Crystal record: HgAlSeI (P3m1)

HgAlSeI was modelled from HgAlTeI (Cm) by replacing Te by Se.

Structure relaxed by HSE06 in the program VASP. Also run on that structure: rSCAN (GPAW). Relaxed separately: r2SCAN (VASP) and the machine-learned potential SevenNet-0.

Computing times, on virtual CPUs of a shared Intel Xeon server
Method | k-points | One run
HSE06 (VASP) | 7×7×3 | not given
r2SCAN (VASP) | 8×8×3 | not given
rSCAN (GPAW) | 8×8×3 | 3.7 min on 2 CPUs
DD-RSH-CAM (VASP) | 4×4×2 | not given
SevenNet-0 | n/a | under 1 s on 1 CPU
One run is the wall time to compute the 4-atom cell from scratch, at fixed geometry with those k-points, plus any analysis of its bands, orbitals and charges, which differs between methods. One run of DD-RSH-CAM (VASP) leaves out the run for its permittivity. Semilocal runs correct the energies, forces and stresses of HSE06 (VASP) for a coarse k-mesh, and a single run's time leaves them out.

Spin-orbit coupling is left out of the properties listed below, though the crystal holds Hg and I. The formation energy's elemental references include the I2 molecule.

Property | Method and value
Band gap (eV) | HSE06 gives 1.82, r2SCAN gives 1.43, rSCAN gives 1.36
Formation energy (eV/atom) | HSE06 gives −0.653, r2SCAN gives −0.666, SevenNet-0 gives −0.612
Volume per atom (Å³) | HSE06 gives 35.17, r2SCAN gives 32.78, SevenNet-0 gives 40.27
Harmonic-mean electron mass (m_e) | r2SCAN gives 0.220
Harmonic-mean hole mass (m_e) | r2SCAN gives 0.68
Highest TO phonon at Γ (cm⁻¹) | r2SCAN gives 437, SevenNet-0 gives 424

In HSE06 the gap is direct. Local-orbital WC in the program PySCF disagrees on the band gap, giving 0.67 eV. The hybrid DD-RSH-CAM in the program VASP disagrees on the band gap, giving 2.45 eV.

At 0 K, PBEsol in the program VASP finds a vibration that is very soft or unstable, though PBEsol in the program GPAW finds no imaginary vibration at the zone centre.

The crystal is trigonal (P3m1). Its primitive cell in extended XYZ format, in Å:
4
Lattice="3.3541 -1.9479 0.3643 3.3541 1.9479 0.3643 -1.1554 0 10.6392" pbc="T T T"
Al 0.839 0 6.283
Se 2.963 0 7.56
I 1.104 0 3.848
Hg 5.953 0 0.862

Al has 1 I at 2.45 and 3 Se at 2.48 Å.